Crystal record: Ba2CaPbTi4O12 (I4/mmm)

Ba2CaPbTi4O12 was built from SrCaTi2O6 (P4/mmm; itself made from SrTiO3 by substitution) by replacing Sr by Ba, then replacing 50% of the Ca by Pb in an ordered pattern.

How was it computed?
The geometry is from PBEsol (GPAW, 800 eV cutoff) under symmetry constraints. Single-point runs followed with the hybrid PBEsol0 (VASP).

Computing times, on virtual CPUs of a shared server
Method | k-points | One run
PBEsol (GPAW) | 4×4×4 | 6.7 min on 8 CPUs
r2SCAN+rVV10 (VASP) | 4×4×4 | not given
PBEsol0 (VASP) | 2×2×2 | not given
One run is the wall time to compute the 20-atom cell from scratch, at fixed geometry with those k-points, plus any analysis of its bands, orbitals and charges, which differs between methods.

A machine-learned potential finds that this structure, once disturbed, distorts and gains at least 24 meV per atom. Spin-orbit coupling is left out of the properties listed below, though the crystal holds Pb.

Where are the atoms?
The crystal is tetragonal (I4/mmm). Its primitive cell in POSCAR format:
Ba2CaPbTi4O12
1.0
3.9387 -3.9387 0
3.9387 3.9387 0
-3.9387 0 7.8556
O Pb Ca Ti Ba
12 1 1 4 2
Direct
0.8679 0.8679 0.2416
0.3737 0.3737 0.2416
0 0.5 0
0.5 0 0
0.3737 0.8679 0.2416
0.8679 0.3737 0.2416
0.1321 0.1321 0.7584
0.6263 0.6263 0.7584
0.25 0.75 0.5
0.75 0.25 0.5
0.6263 0.1321 0.7584
0.1321 0.6263 0.7584
0 0 0
0.5 0.5 0
0.1222 0.6222 0.2444
0.6222 0.1222 0.2444
0.3778 0.8778 0.7556
0.8778 0.3778 0.7556
0.2498 0.2498 0.4996
0.7502 0.7502 0.5004

What does the calculation predict?
Band gap (eV): PBEsol gives 1.84, PBEsol0 gives 3.76
Formation energy (eV/atom): PBEsol gives −2.966
Volume per atom (Å³): PBEsol gives 12.19

In PBEsol the gap is nearly direct in this ordered cell; the valence edge is mainly O p; the conduction edge is mainly Ti d.

What is known of its stability?
At 0 K, the machine-learned potential MACE-MPA-0 finds it unstable, with imaginary vibration at the zone centre (down to 179i cm⁻¹).